Relaxed structures: MoO2Br2

Biaxial strain was applied to a sheet of MoO2Br2 in its plane. Positive strain is tensile. Only the atoms relaxed in the strained cells.

A sheet of MoO2Br2, -0.5% biaxial strain in its plane, relaxed in PBE (VASP) (doubtful):
10
Lattice="3.9578 0 0 0 7.7295 0 0 0 17.8636" pbc="T T F"
Br 3.862 3.516 6.506
Br 0.096 7.381 6.506
O 3.919 1.712 8.932
O 1.982 3.687 8.932
Mo 0.253 3.834 8.932
O 0.039 5.577 8.932
O 1.976 7.552 8.932
Mo 3.704 7.699 8.932
Br 3.862 3.516 11.358
Br 0.096 7.381 11.358

A sheet of MoO2Br2, +0.5% biaxial strain in its plane, relaxed in PBE (VASP) (doubtful):
10
Lattice="3.9975 0 0 0 7.8072 0 0 0 17.8636" pbc="T T F"
Br 3.871 3.542 6.518
Br 0.126 7.446 6.518
O 3.96 1.723 8.932
O 1.975 3.734 8.932
Mo 0.25 3.888 8.932
O 0.037 5.627 8.932
O 2.022 7.638 8.932
Mo 3.748 7.791 8.932
Br 3.871 3.542 11.345
Br 0.126 7.446 11.345

A sheet of MoO2Br2, +1% biaxial strain in its plane, relaxed in PBE (VASP) (doubtful):
10
Lattice="4.0174 0 0 0 7.846 0 0 0 17.8636" pbc="T T F"
Br 3.878 3.556 6.524
Br 0.14 7.479 6.524
O 3.981 1.728 8.932
O 1.972 3.758 8.932
Mo 0.248 3.914 8.932
O 0.036 5.651 8.932
O 2.045 7.681 8.932
Mo 3.769 7.837 8.932
Br 3.878 3.556 11.34
Br 0.14 7.479 11.34
